Crystal record: Al4In2Ga2Te3Se5 (Pm)

Al4In2Ga2Te3Se5 was built from In6Ga2Te3Se5 (Pm; itself made from InSe by substitution) by replacing 66.7% of the In by Al in an ordered pattern.

How was it computed?
r2SCAN+D3(BJ): meta-GGA DFT (VASP), gave the structure
PBE0@PBE: hybrid DFT (GPAW), at the r2SCAN+D3(BJ) geometry

Computing times, on virtual CPUs of a shared server
Method | k-points | One run
r2SCAN+D3(BJ) (VASP) | 4×7×2 | not given
r2SCAN+D3(BJ) (GPAW) | 4×7×2 | 6.4 min on 8 CPUs
r2SCAN+D3(BJ) (GPAW, second run) | 4×7×2 | 7.5 min on 6 CPUs
PBE0@PBE (GPAW) | 2×4×1 | 80 s on 4 CPUs
One run is the wall time to compute the 16-atom cell from scratch, at fixed geometry with those k-points, plus any analysis of its bands, orbitals and charges, which differs between methods.

Spin-orbit coupling is left out of the properties listed below, though the crystal holds Te.

Where are the atoms?
The crystal is monoclinic (Pm). Its primitive cell in extended XYZ format, in Å:
16
Lattice="6.8116 0 -0.0109 0 3.9337 0 -0.0318 0 16.9024" pbc="T T T"
Ga 0.024 0 9.681
Ga 5.583 1.967 15.763
Se 4.594 0 2.375
Se 4.56 0 14.531
Se 5.727 1.967 10.857
Se 1.029 1.967 2.469
Se 2.256 0 10.999
Al 0.072 0 7.154
Al 5.68 1.967 1.383
Al 3.413 1.967 10.056
Al 2.313 0 15.384
In 3.306 1.967 7.437
In 2.198 0 1.112
Te 5.683 1.967 5.942
Te 1.014 1.967 14.24
Te 2.246 0 5.757

What does the calculation predict?
Band gap (eV): r2SCAN+D3(BJ) gives 1.24, PBE0@PBE gives 2.18
Formation energy (eV/atom): r2SCAN+D3(BJ) gives −0.603
Volume per atom (Å³): r2SCAN+D3(BJ) gives 28.31

In r2SCAN+D3(BJ) the gap is direct.

What is known of its stability?
At 0 K, the machine-learned potential MACE-MPA-0+D3(BJ) finds no imaginary vibration in a supercell of 64 atoms. Its r2SCAN+D3(BJ) energy of mixing from In6Ga2Te3Se5 and Al6Ga2Te3Se5 in the Pm structure is −11 meV/atom.